Crystal record: Ru2RhAgAl6 (Amm2)

This crystal was derived from Ru2NiAgAl6 (Amm2; itself made from Ru2Al3 by substitution) by replacing Ni by Rh.

Structure relaxed by r2SCAN in a DFT program. Relaxed separately: the hybrid HSE06, the machine-learned potential PET-OMat-S and the hybrid HISS.

Computing times, on virtual CPUs of a shared AMD EPYC server
Method | k-points | One run
r2SCAN | 7×8×8 | 2.1 min on 1 CPU
r2SCAN+rVV10 | 7×8×8 | 2.3 min on 2 CPUs
HSE06 | 7×8×8 | 75 s on 8 CPUs
HISS | 7×8×8 | 68 s on 8 CPUs
PET-OMat-S | n/a | under 1 s on 1 CPU
One run is the wall time to compute the 10-atom cell from scratch, at fixed geometry with those k-points, plus any analysis of its bands, orbitals and charges, which differs between methods.

HSE06 tends to make a metal's bands too wide and its moments too large, so a GGA is often nearer to measurement. HISS tends to make a metal's bands too wide and its moments too large, so a GGA is often nearer to measurement. HISS is a doubly range-separated hybrid on PBE, with exact exchange only at middle range. The density of states is a broadened average over interpolated bands, and can be 20% or more from the value at the Fermi level itself.

The crystal is orthorhombic, Amm2 (No. 38), with a = 4.421 Å, b = 4.423 Å, c = 14.411 Å. Its sites are Al 2a (0, 0, 0.0065), 2a (0, 0, 0.1942), 2a (0, 0, 0.8013), 2b (1/2, 0, 0.5050), 2b (1/2, 0, 0.6893), 2b (1/2, 0, 0.3013); Rh 2a (0, 0, 0.3921); Ru 2a (0, 0, 0.6050), 2b (1/2, 0, 0.1060); Ag 2b (1/2, 0, 0.8993).

Formation energy (eV/atom): r2SCAN gives −0.623, HSE06 gives −0.726, PET-OMat-S gives −0.570
Volume per atom (Å³): r2SCAN gives 14.09, HSE06 gives 14.04, PET-OMat-S gives 14.39, HISS gives 13.91
Bulk modulus (GPa): PET-OMat-S gives 150
Density of states at E_F (states/eV per atom): r2SCAN gives 0.29, HSE06 gives 0.24, HISS gives 0.22

It has no band gap in r2SCAN. It has none in HSE06 or HISS either.

At 0 K, PET-OMat-S finds no imaginary vibration in a supercell of 20 atoms.